Relaxed structures: InGa2PAs2

One point defect at a time was put into InGa2PAs2: P vacancy; Ga vacancy (next to 2 As and 2 P); P-on-As antisite (next to 3 Ga and 1 In). The perfect cell has 36 atoms. Its lattice was held, and the atoms relaxed.

A neutral P vacancy in InGa2PAs2 (Cm), 36-atom cell, relaxed in r2SCAN:
35
Lattice="-4.2795 -6.0699 -5.2064 4.2795 -6.0699 5.2064 -4.8944 0 10.4158" pbc="T T T"
Ga -3.669 -8.066 -1.494
P -4.323 -6.006 -0.497
As -0.595 -10.116 1.262
As -0.43 -6.045 1.426
As -0.43 -2.048 1.426
In -3.06 -6.115 1.738
As -3.705 -8.292 2.993
As -3.731 -4.047 3.179
Ga 0.513 -10.116 3.468
Ga -6.088 -8.099 3.511
Ga 0.61 -6.097 3.713
P -0.044 -8.157 4.709
P -6.749 -6.082 4.673
Ga -2.377 -12.065 5.087
Ga -2.377 -8.168 5.087
Ga -9.039 -6.074 5.289
Ga -2.691 -4.047 5.341
In 0.914 -4.047 6.047
As -2.949 -10.116 6.49
As -2.907 -6.151 6.489
As -2.907 -1.942 6.489
In 1.22 -8.048 6.944
In -5.533 -6.059 6.918
As 0.574 -5.871 8.199
As -6.2 -4.047 8.432
As -6.151 -8.074 8.457
Ga -1.899 -10.116 8.723
Ga -1.808 -6.064 8.717
P -2.469 -8.081 9.879
P -2.509 -4.047 9.864
Ga -4.76 -8.089 10.496
Ga -4.803 -4.047 10.49
In -1.254 -8.104 12.125
In -1.274 -4.047 12.133
As -1.872 -6.089 13.664

A neutral Ga vacancy (next to 2 As and 2 P) in InGa2PAs2 (Cm), 36-atom cell, relaxed in r2SCAN:
35
Lattice="-4.2795 -6.0699 -5.2064 4.2795 -6.0699 5.2064 -4.8944 0 10.4158" pbc="T T T"
P -4.33 -6.07 -0.518
Ga -6.64 -6.07 0.004
As -0.467 -10.13 1.27
As -0.467 -2.01 1.27
As -0.364 -6.07 1.442
In -2.987 -6.07 1.685
As -3.732 -8.094 3.17
As -3.732 -4.045 3.17
As 2.67 -6.07 3.263
Ga 0.54 -10.126 3.539
Ga 0.54 -2.014 3.539
P -0.046 -8.106 4.579
P -6.798 -6.07 4.646
P -0.046 -4.034 4.579
Ga -2.314 -8.11 5.181
Ga -2.314 -4.03 5.181
As -2.956 -10.125 6.502
As -2.905 -6.07 6.47
As -2.956 -2.014 6.502
In 1.187 -8.098 6.8
In 1.187 -4.042 6.8
In -5.518 -6.07 6.874
As -6.192 -8.08 8.412
As 0.563 -6.07 8.354
As -6.192 -4.06 8.412
Ga -1.884 -10.115 8.712
Ga -1.87 -6.07 8.711
Ga -1.884 -2.024 8.712
P -2.492 -8.091 9.88
P -2.492 -4.049 9.88
Ga -4.795 -8.056 10.464
Ga -4.795 -4.084 10.464
In -1.294 -8.008 12.165
In -1.294 -4.132 12.165
Ga -0.583 -6.07 15.533

A neutral P-on-As antisite (next to 3 Ga and 1 In) in InGa2PAs2 (Cm), 36-atom cell, relaxed in r2SCAN:
36
Lattice="-4.2795 -6.0699 -5.2064 4.2795 -6.0699 5.2064 -4.8944 0 10.4158" pbc="T T T"
P -4.326 -6.07 -0.538
Ga -6.629 -6.07 0.01
As -0.483 -10.104 1.284
P -0.479 -6.07 1.285
As -0.483 -2.036 1.284
In -3.032 -6.07 1.679
As -3.739 -8.091 3.172
As -3.739 -4.048 3.172
Ga 0.53 -6.07 3.448
Ga 0.556 -10.119 3.506
Ga 0.556 -2.021 3.506
P -0.065 -8.085 4.639
P -0.065 -4.055 4.639
P -6.795 -6.07 4.66
Ga -2.361 -8.092 5.203
Ga -9.099 -6.07 5.206
Ga -2.361 -4.047 5.203
As -2.926 -10.113 6.493
As -2.929 -6.07 6.495
As -2.926 -2.027 6.493
In 1.188 -8.087 6.879
In -5.539 -6.07 6.894
In 1.188 -4.053 6.879
As -6.186 -8.086 8.409
As 0.544 -6.07 8.393
As -6.186 -4.054 8.409
Ga -1.894 -10.115 8.717
Ga -1.886 -6.07 8.723
Ga -1.894 -2.024 8.717
P -2.514 -8.088 9.88
P -2.514 -4.051 9.88
Ga -4.818 -8.042 10.452
Ga -4.818 -4.098 10.452
In -1.25 -8.099 12.109
In -1.25 -4.041 12.109
As -1.925 -6.07 13.59
